Relaxed structures: NiPt

In NiPt, the spins of the Ni atoms were started parallel, alternating in sign from one plane of Ni to the next, or absent. The atoms, the lattice and the sizes of the moments relaxed in each state.

NiPt (P4/mmm), spins ferromagnetic, relaxed in PBEsol (VASP):
{"group": "P4/mmm", "cell": {"a": 2.682, "c": 3.567}, "sites": [["Ni", "1d", 0.5, 0.5, 0.5], ["Pt", "1a", 0, 0, 0]]}

NiPt (P4/mmm), spins ferromagnetic, relaxed in r2SCAN (VASP):
{"group": "P4/mmm", "cell": {"a": 2.715, "c": 3.567}, "sites": [["Ni", "1d", 0.5, 0.5, 0.5], ["Pt", "1a", 0, 0, 0]]}

NiPt (P4/mmm), spins alternating (001) planes, relaxed in PBEsol (VASP):
{"group": "P4/mmm", "cell": {"a": 2.686, "c": 3.531}, "sites": [["Ni", "1d", 0.5, 0.5, 0.5], ["Pt", "1a", 0, 0, 0]]}

NiPt (started in P4/mmm), spins alternating (100) planes, relaxed in PBEsol (VASP):
{"group": "Pmmm", "cell": {"a": 2.679, "b": 2.685, "c": 3.54}, "sites": [["Ni", "1h", 0.5, 0.5, 0.5], ["Pt", "1a", 0, 0, 0]]}

NiPt (P4/mmm), spins alternating (110) planes, relaxed in PBEsol (VASP):
{"group": "P4/mmm", "cell": {"a": 2.682, "c": 3.542}, "sites": [["Ni", "1d", 0.5, 0.5, 0.5], ["Pt", "1a", 0, 0, 0]]}

NiPt (P4/mmm), no spin, relaxed in PBEsol (VASP):
{"group": "P4/mmm", "cell": {"a": 2.686, "c": 3.531}, "sites": [["Ni", "1d", 0.5, 0.5, 0.5], ["Pt", "1a", 0, 0, 0]]}

NiPt (P4/mmm), no spin, relaxed in r2SCAN (VASP):
{"group": "P4/mmm", "cell": {"a": 2.709, "c": 3.529}, "sites": [["Ni", "1d", 0.5, 0.5, 0.5], ["Pt", "1a", 0, 0, 0]]}
